Relaxed structures: TiTaGe2Si2

Films of TiTaGe2Si2 with (110) faces were cut to different thicknesses. Each has the bulk's composition, and bare surfaces. Indices refer to the conventional cell of the ordered crystal (F222). The in-plane lattice was held at the bulk's, and all atoms relaxed.

TiTaGe2Si2 (F222), relaxed in PBEsol (VASP):
{"group": "F222", "cell": {"a": 4.867, "b": 8.406, "c": 8.707}, "sites": [["Ge", "8i", 0.25, 0.0916, 0.25], ["Si", "8f", 0, 0.163, 0], ["Ta", "4b", 0, 0, 0.5], ["Ti", "4d", 0.25, 0.25, 0.75]]}

The (110) surface of TiTaGe2Si2 (F222), 4.2 Å film, relaxed in PBEsol (VASP):
12
Lattice="8.7066 0 0 0 4.8565 0 0 0 16.4829" pbc="T T F"
Ge 5.976 0.087 6.679
Si 5.071 2.523 6.835
Ti 2.659 1.474 7.111
Ta 8.144 3.623 7.256
Ge 2.122 3.877 7.619
Si 8.679 1.185 7.934
Si 4.326 0.012 8.548
Ge 6.475 2.176 8.864
Ta 3.79 2.431 9.227
Ti 7.012 4.579 9.372
Si 0.718 3.53 9.648
Ge 1.622 1.11 9.803

The (110) surface of TiTaGe2Si2 (F222), 6.3 Å film, relaxed in PBEsol (VASP):
18
Lattice="8.7066 0 0 0 4.8565 0 0 0 18.5904" pbc="T T F"
Ge 6.626 0 6.296
Si 4.223 2.135 6.435
Ge 2.577 3.628 7.554
Si 8.334 1.197 7.705
Ge 6.385 2.685 7.693
Si 4.484 0.165 7.911
Ti 2.055 1.236 8.228
Ta 0.133 3.644 8.272
Ta 4.405 2.417 9.295
Ti 6.495 4.845 9.295
Ta 0.133 1.189 10.319
Ti 2.055 3.597 10.362
Si 4.484 4.668 10.68
Ge 6.385 2.148 10.897
Si 8.334 3.636 10.885
Ge 2.577 1.205 11.036
Si 4.223 2.699 12.155
Ge 6.626 4.834 12.295

The (110) surface of TiTaGe2Si2 (F222), 8.4 Å film, relaxed in PBEsol (VASP):
24
Lattice="8.7066 0 0 0 4.8565 0 0 0 20.6979" pbc="T T F"
Ge 6.647 0.179 6.508
Si 4.164 2.602 6.671
Ti 2.141 1.215 7.22
Ta 8.694 3.665 7.33
Si 4.454 0.11 7.786
Ge 6.44 2.482 7.775
Ge 2.294 3.67 8.36
Si 8.664 1.227 8.466
Ti 6.519 0.01 9.348
Ta 4.379 2.45 9.386
Ge 2.198 1.14 9.913
Si 8.705 3.598 9.941
Si 4.352 0.015 10.757
Ge 6.551 2.473 10.785
Ta 0.026 1.164 11.312
Ti 2.165 3.604 11.35
Si 4.311 2.387 12.232
Ge 6.647 4.8 12.337
Ge 2.087 1.132 12.922
Si 0.101 3.504 12.912
Ta 4.341 4.805 13.368
Ti 6.495 2.399 13.477
Si 8.518 1.011 14.027
Ge 2.293 3.435 14.19
